Computed properties of Cd5STe2Se2 (C2/m)

Cd5STe2Se2 was derived from Pb5SSe4 (I4/m; itself made from PbSe by substitution) by replacing Pb by Cd, then replacing 50% of the Se by Te in an ordered pattern.

VASP relaxed the cell in r2SCAN, with PBE PAW potentials (S, Se, Cd, Te), a 450 eV cutoff, Gaussian smearing of 0.1 eV. That geometry also served for OFR2 (VASP). A copy was also relaxed with PBEsol (GPAW) and the machine-learned potential MACE-MPA-0.

Computing times, on virtual CPUs of a shared Intel Xeon server
Method | k-points | One run
r2SCAN (VASP) | 7×7×7 | not given
r2SCAN (GPAW) | 7×7×7 | 9.9 min on 8 CPUs
PBEsol (GPAW) | 7×7×7 | 3.7 min on 8 CPUs
OFR2 (VASP) | 7×7×7 | not given
HSE06 (VASP) | 4×4×4 | not given
MACE-MPA-0 | n/a | under 1 s on 1 CPU
One run is the wall time to compute the 10-atom cell from scratch, at fixed geometry with those k-points, plus any analysis of its bands, orbitals and charges, which differs between methods.

A machine-learned potential finds that this structure, once disturbed, distorts and gains at least 10 meV per atom. The formation energy's elemental references include the S8 molecule. OFR2 is an orbital-free form of r2SCAN, made for metals, which takes the density's Laplacian in place of the kinetic energy density. The density of states is a broadened average over interpolated bands, and can be 20% or more from the value at the Fermi level itself.

The crystal is monoclinic (C2/m). Its primitive cell in POSCAR format:
Cd5STe2Se2
1.0
-4.5791 4.562 2.9134
4.5791 -4.562 2.9134
4.6333 4.6162 -2.9134
S Te Se Cd
1 2 2 5
Direct
0.5 0.5 0
0.3021 0.1024 0.4046
0.6979 0.8976 0.5954
0.8971 0.2938 0.1909
0.1029 0.7062 0.8091
0 0 0
0.6052 0.226 0.8312
0.2076 0.4185 0.626
0.7924 0.5815 0.374
0.3948 0.774 0.1688

At 0 K, MACE-MPA-0 finds it unstable, with imaginary vibration at the zone centre (down to 52i cm⁻¹).

Formation energy (eV/atom): r2SCAN gives −0.530, PBEsol gives −0.376, MACE-MPA-0 gives −0.401
Volume per atom (Å³): r2SCAN gives 24.63, PBEsol gives 23.58, MACE-MPA-0 gives 25.28
Bulk modulus (GPa): MACE-MPA-0 gives 45
Density of states within 0.4 eV of E_F (states/eV per atom): r2SCAN gives 0.25, PBEsol gives 0.31, OFR2 gives 0.30

It has no band gap in r2SCAN, and the states at the Fermi level are mainly Te p and Se p.